Relaxed structures: MnFe3PtNi3

Films of MnFe3PtNi3 with (110) faces were cut to different thicknesses. Each has the bulk's composition, and bare surfaces. The in-plane lattice was held at the bulk's, and all atoms relaxed.

MnFe3PtNi3 (P4mm), spin-polarized, relaxed in PBEsol:
{"group": "P4mm", "cell": {"a": 2.592, "c": 13.94}, "sites": [["Fe", "1a", 0, 0, 0.0124], ["Fe", "1a", 0, 0, 0.4964], ["Fe", "1a", 0, 0, 0.7369], ["Mn", "1a", 0, 0, 0.2544], ["Ni", "1b", 0.5, 0.5, 0.1324], ["Ni", "1b", 0.5, 0.5, 0.3768], ["Ni", "1b", 0.5, 0.5, 0.6161], ["Pt", "1b", 0.5, 0.5, 0.8747]]}

The (110) surface of MnFe3PtNi3 (P4mm), 3.7 Å film, spin-polarized, relaxed in r2SCAN:
16
Lattice="13.8083 0 0 0 3.7619 0 0 0 14.8329" pbc="T T F"
Fe 6.91 1.881 6.361
Mn 10.28 1.881 6.404
Fe 13.691 1.881 6.382
Pt 1.679 0 6.46
Ni 5.412 0 6.63
Ni 8.407 0 6.633
Fe 3.611 1.881 6.569
Ni 12.148 0 6.655
Ni 5.412 1.881 8.203
Ni 8.407 1.881 8.2
Ni 12.148 1.881 8.178
Fe 3.611 0 8.264
Mn 10.28 0 8.429
Pt 1.679 1.881 8.373
Fe 6.91 0 8.472
Fe 13.691 0 8.451

The (110) surface of MnFe3PtNi3 (P4mm), 3.7 Å film, spin-polarized, relaxed in PBEsol:
16
Lattice="13.9397 0 0 0 3.6659 0 0 0 14.8329" pbc="T T F"
Mn 10.407 1.833 6.381
Pt 1.726 0 6.46
Ni 5.338 0 6.635
Ni 8.746 0 6.627
Ni 12.072 0 6.627
Fe 3.616 1.833 6.579
Fe 7.038 1.833 6.568
Fe 13.786 1.833 6.566
Ni 5.338 1.833 8.198
Ni 8.746 1.833 8.206
Ni 12.072 1.833 8.206
Fe 3.616 0 8.254
Fe 7.038 0 8.265
Fe 13.786 0 8.267
Pt 1.726 1.833 8.373
Mn 10.407 0 8.452

The (110) surface of MnFe3PtNi3 (P4mm), 5.5 Å film, spin-polarized, relaxed in r2SCAN:
24
Lattice="13.8083 0 0 0 3.7619 0 0 0 16.6659" pbc="T T F"
Mn 10.324 1.881 6.247
Pt 1.731 0 6.402
Fe 3.702 1.881 6.455
Fe 6.904 1.881 6.55
Ni 8.584 0 6.561
Ni 12.031 0 6.593
Fe 13.566 1.881 6.555
Ni 5.298 0 6.651
Fe 3.565 0 8.333
Fe 6.989 0 8.333
Mn 10.29 0 8.333
Fe 13.686 0 8.333
Pt 1.764 1.881 8.333
Ni 5.253 1.881 8.333
Ni 8.696 1.881 8.333
Ni 11.891 1.881 8.333
Ni 5.298 0 10.015
Ni 8.584 0 10.105
Ni 12.031 0 10.073
Fe 6.904 1.881 10.116
Fe 13.566 1.881 10.111
Fe 3.702 1.881 10.211
Pt 1.731 0 10.264
Mn 10.324 1.881 10.419

The (110) surface of MnFe3PtNi3 (P4mm), 5.5 Å film, spin-polarized, relaxed in PBEsol:
24
Lattice="13.9397 0 0 0 3.6659 0 0 0 16.6659" pbc="T T F"
Mn 10.427 1.833 6.275
Pt 1.715 0 6.417
Ni 8.722 0 6.616
Ni 12.115 0 6.622
Fe 3.656 1.833 6.574
Fe 13.708 1.833 6.577
Ni 5.33 0 6.691
Fe 7.059 1.833 6.655
Fe 3.579 0 8.333
Fe 7.064 0 8.333
Mn 10.419 0 8.333
Fe 13.786 0 8.333
Pt 1.714 1.833 8.333
Ni 5.318 1.833 8.333
Ni 8.846 1.833 8.333
Ni 11.995 1.833 8.333
Ni 5.33 0 9.975
Ni 8.722 0 10.05
Ni 12.115 0 10.044
Fe 7.059 1.833 10.011
Fe 3.656 1.833 10.092
Fe 13.708 1.833 10.088
Pt 1.715 0 10.249
Mn 10.427 1.833 10.391

The (110) surface of MnFe3PtNi3 (P4mm), 7.3 Å film, spin-polarized, relaxed in r2SCAN:
32
Lattice="13.8083 0 0 0 3.7619 0 0 0 18.4988" pbc="T T F"
Mn 10.347 1.881 6.143
Pt 1.657 0 6.377
Ni 8.525 0 6.517
Ni 12.063 0 6.532
Fe 3.746 1.881 6.499
Fe 13.521 1.881 6.466
Fe 6.921 1.881 6.596
Ni 5.384 0 6.71
Mn 10.303 0 8.21
Fe 3.557 0 8.293
Pt 1.7 1.881 8.259
Ni 8.755 1.881 8.269
Ni 11.875 1.881 8.297
Fe 7.056 0 8.428
Fe 13.597 0 8.366
Ni 5.269 1.881 8.389
Ni 5.269 0 10.11
Fe 7.056 1.881 10.071
Fe 13.597 1.881 10.132
Pt 1.7 0 10.24
Ni 8.755 0 10.229
Ni 11.875 0 10.202
Fe 3.557 1.881 10.206
Mn 10.303 1.881 10.289
Ni 5.384 1.881 11.788
Fe 6.921 0 11.903
Fe 3.746 0 12
Fe 13.521 0 12.033
Ni 8.525 1.881 11.982
Ni 12.063 1.881 11.967
Pt 1.657 1.881 12.122
Mn 10.347 0 12.356

The (110) surface of MnFe3PtNi3 (P4mm), 7.3 Å film, spin-polarized, relaxed in PBEsol:
32
Lattice="13.9397 0 0 0 3.6659 0 0 0 18.4988" pbc="T T F"
Mn 10.425 1.833 6.241
Pt 1.698 0 6.398
Ni 8.668 0 6.612
Ni 12.135 0 6.595
Fe 3.71 1.833 6.577
Fe 13.702 1.833 6.569
Ni 5.384 0 6.735
Fe 7.012 1.833 6.7
Mn 10.417 0 8.244
Fe 3.595 0 8.313
Pt 1.717 1.833 8.283
Ni 8.828 1.833 8.322
Ni 12.021 1.833 8.338
Fe 7.086 0 8.415
Fe 13.752 0 8.354
Ni 5.306 1.833 8.403
Ni 5.306 0 10.096
Fe 7.086 1.833 10.084
Fe 13.752 1.833 10.144
Pt 1.717 0 10.216
Ni 8.828 0 10.177
Ni 12.021 0 10.161
Fe 3.595 1.833 10.186
Mn 10.417 1.833 10.255
Fe 7.012 0 11.799
Ni 5.384 1.833 11.764
Fe 3.71 0 11.922
Fe 13.702 0 11.93
Ni 8.668 1.833 11.886
Ni 12.135 1.833 11.904
Pt 1.698 1.833 12.101
Mn 10.425 0 12.258

The (110) surface of MnFe3PtNi3 (P4mm), 9.2 Å film, spin-polarized, relaxed in r2SCAN:
40
Lattice="13.8083 0 0 0 3.7619 0 0 0 20.3318" pbc="T T F"
Mn 10.312 1.881 6.113
Pt 1.695 0 6.356
Fe 13.544 1.881 6.445
Ni 8.472 0 6.527
Ni 12.066 0 6.479
Fe 3.772 1.881 6.529
Fe 6.893 1.881 6.606
Ni 5.417 0 6.731
Mn 10.31 0 8.141
Pt 1.685 1.881 8.236
Ni 11.894 1.881 8.238
Fe 3.577 0 8.28
Fe 13.59 0 8.331
Ni 8.722 1.881 8.252
Ni 5.298 1.881 8.435
Fe 7.032 0 8.503
Pt 1.686 0 10.166
Ni 5.232 0 10.166
Ni 8.812 0 10.166
Ni 11.874 0 10.166
Fe 3.557 1.881 10.166
Fe 7.074 1.881 10.166
Mn 10.335 1.881 10.166
Fe 13.563 1.881 10.166
Fe 7.032 0 11.828
Ni 5.298 1.881 11.897
Fe 13.59 0 12.001
Fe 3.577 0 12.052
Pt 1.685 1.881 12.096
Ni 8.722 1.881 12.08
Ni 11.894 1.881 12.094
Mn 10.31 0 12.19
Ni 5.417 0 13.601
Fe 6.893 1.881 13.726
Ni 8.472 0 13.804
Fe 3.772 1.881 13.803
Ni 12.066 0 13.853
Fe 13.544 1.881 13.886
Pt 1.695 0 13.976
Mn 10.312 1.881 14.219

The (110) surface of MnFe3PtNi3 (P4mm), 9.2 Å film, spin-polarized, relaxed in PBEsol:
40
Lattice="13.9397 0 0 0 3.6659 0 0 0 20.3318" pbc="T T F"
Mn 10.387 1.833 6.257
Pt 1.74 0 6.378
Fe 13.717 1.833 6.541
Ni 8.636 0 6.647
Ni 12.119 0 6.58
Fe 3.73 1.833 6.605
Fe 7.002 1.833 6.708
Ni 5.389 0 6.772
Mn 10.423 0 8.242
Fe 3.608 0 8.331
Fe 13.759 0 8.302
Pt 1.714 1.833 8.262
Ni 8.781 1.833 8.348
Ni 12.06 1.833 8.319
Fe 7.06 0 8.459
Ni 5.329 1.833 8.453
Pt 1.691 0 10.166
Ni 5.296 0 10.166
Ni 8.808 0 10.166
Ni 12.079 0 10.166
Fe 3.595 1.833 10.166
Fe 7.085 1.833 10.166
Mn 10.443 1.833 10.166
Fe 13.735 1.833 10.166
Fe 7.06 0 11.873
Ni 5.329 1.833 11.879
Fe 3.608 0 12.001
Fe 13.759 0 12.03
Ni 8.781 1.833 11.984
Ni 12.06 1.833 12.013
Mn 10.423 0 12.089
Pt 1.714 1.833 12.07
Ni 5.389 0 13.56
Fe 7.002 1.833 13.624
Ni 8.636 0 13.685
Fe 3.73 1.833 13.727
Ni 12.119 0 13.752
Fe 13.717 1.833 13.791
Pt 1.74 0 13.954
Mn 10.387 1.833 14.075
